LaSc2LuO6 (R32)

This crystal was modelled from LaSc2BiO6 (R32; itself made from LaAlO3 by substitution) by replacing Bi by Lu.

Method
We optimised the atoms and lattice with plane-wave PBE in VASP, keeping the symmetry. We then ran the hybrid HSE06 (VASP) on the result. For comparison we relaxed it with the machine-learned potential SevenNet-0.

Computing times, on virtual CPUs of a shared server
Method | k-points | One run
PBE (VASP) | 5×5×5 | 2.6 min on 1 CPU
HSE06 (VASP) | 3×3×3 | 9.9 min on 4 CPUs
SevenNet-0 | n/a | under 1 s on 1 CPU
One run is the wall time to compute the 10-atom cell from scratch, at fixed geometry with those k-points, plus any analysis of its bands, orbitals and charges, which differs between methods.

A machine-learned potential finds that this structure, once disturbed, distorts and gains at least 45 meV per atom. PBE (VASP): With the Lu_3 pseudopotential, Lu's bonds to O and F come out up to about 1% shorter than in all-electron runs with the same functional, and volumes up to 4% smaller.

Structure
The crystal is trigonal (R32). Its primitive cell in JSON:
{"lattice_angstrom": [[2.851, 1.646, 4.622], [-2.851, 1.646, 4.622], [0.0, -3.292, 4.622]], "species": ["O", "O", "O", "O", "O", "O", "Sc", "Sc", "La", "Lu"], "fractional": [[0.5927, 0.0, 0.4073], [0.0, 0.4073, 0.5927], [0.4073, 0.5927, 0.0], [0.8762, 0.5, 0.1238], [0.1238, 0.8762, 0.5], [0.5, 0.1238, 0.8762], [0.7507, 0.7507, 0.7507], [0.2493, 0.2493, 0.2493], [0.0, 0.0, 0.0], [0.5, 0.5, 0.5]]}

Stability
At 0 K, SevenNet-0 finds it unstable, with imaginary vibration at the zone centre (down to 158i cm⁻¹).

Properties
Property | Method and value
Band gap (eV) | PBE gives 3.77, HSE06 gives 5.40
Formation energy (eV/atom) | PBE gives −3.475
Volume per atom (Å³) | PBE gives 13.01, SevenNet-0 gives 13.06
Harmonic-mean electron mass (m_e) | PBE gives 0.685
Harmonic-mean hole mass (m_e) | PBE gives 0.81

In PBE the gap is direct; the valence edge is mainly O p. mBJ in the program VASP has no result, as it failed a test of convergence.